Computed properties of PtGe3S2Se2 (Imm2)

This crystal was derived from SnGe3S2Se2 (Imm2; itself made from GeSe by substitution) by replacing Sn by Pt.

rev-vdW-DF2: plane-wave DFT (VASP), gave the structure

Computing times, on virtual CPUs of a shared server
Method | k-points | One run
rev-vdW-DF2 (VASP) | 9×9×9 | 2.1 min on 12 CPUs
One run is the wall time to compute the 8-atom cell from scratch, at fixed geometry with those k-points, plus any analysis of its bands, orbitals and charges, which differs between methods.

A machine-learned potential finds that this structure, once disturbed, distorts and gains at least 39 meV per atom. The density of states is a broadened average over interpolated bands, and can be 20% or more from the value at the Fermi level itself. The formation energy's elemental references include the S8 molecule.

The crystal is orthorhombic (Imm2). Its primitive cell in extended XYZ format, in Å:
8
Lattice="-2.7002 2.7195 5.352 2.7002 -2.7195 5.352 2.7002 2.7195 -5.352" pbc="T T T"
S 0 0 2.648
S 0 2.719 0.161
Ge 0 0 0.108
Ge 0 0 5.31
Ge 2.7 0 2.75
Se 0 0 8.001
Se 0 2.719 5.17
Pt 0 2.719 2.612

Formation energy (eV/atom): rev-vdW-DF2 gives −0.203
Volume per atom (Å³): rev-vdW-DF2 gives 19.65
Density of states at E_F (states/eV per atom): rev-vdW-DF2 gives 0.28

It has no band gap in rev-vdW-DF2.

At 0 K, local-orbital optB88-vdW in the program CP2K finds it unstable, with imaginary vibration at the zone centre (down to 115i cm⁻¹).